Relaxed structures: Co2OTe

A uniaxial stress strained Co2OTe along [11-20]. Positive strain is tensile. Indices refer to the conventional cell of the ordered crystal (P3m1). The atoms and the rest of the lattice relaxed, so that the only stress is the imposed one.

Co2OTe (P3m1), +1.2% uniaxial strain along [11-20], spin-polarized, relaxed in PBEsol (VASP):
{"group": "Cm", "cell": {"a": 5.875, "b": 3.46, "c": 5.785, "beta": 90.18}, "sites": [["Co", "2a", 0.0015, 0, 0.5924], ["Co", "2a", 0.1652, 0.5, 0.9044], ["O", "2a", 0.0022, 0, 0.9078], ["Te", "2a", 0.1644, 0.5, 0.356]]}

Co2OTe (P3m1), +2.4% uniaxial strain along [11-20], spin-polarized, relaxed in PBEsol (VASP):
{"group": "Cm", "cell": {"a": 5.831, "b": 3.501, "c": 5.768, "beta": 90.35}, "sites": [["Co", "2a", 0.0026, 0, 0.5925], ["Co", "2a", 0.1639, 0.5, 0.9035], ["O", "2a", 0.0047, 0, 0.9084], ["Te", "2a", 0.1621, 0.5, 0.3562]]}

Co2OTe (P3m1), +3.6% uniaxial strain along [11-20], spin-polarized, relaxed in PBEsol (VASP):
{"group": "Cm", "cell": {"a": 5.785, "b": 3.542, "c": 5.752, "beta": 90.58}, "sites": [["Co", "2a", 0.0042, 0, 0.5926], ["Co", "2a", 0.1623, 0.5, 0.9025], ["O", "2a", 0.0071, 0, 0.9091], ["Te", "2a", 0.1597, 0.5, 0.3564]]}

Co2OTe (P3m1), +3.6% uniaxial strain along [11-20], other dimensions held, spin-polarized, relaxed in PBEsol (VASP):
{"group": "Cm", "cell": {"a": 5.922, "b": 3.542, "c": 5.798, "beta": 90.0}, "sites": [["Co", "2a", 0.0024, 0, 0.592], ["Co", "2a", 0.1637, 0.5, 0.9026], ["O", "2a", 0.0035, 0, 0.9066], ["Te", "2a", 0.1637, 0.5, 0.3595]]}
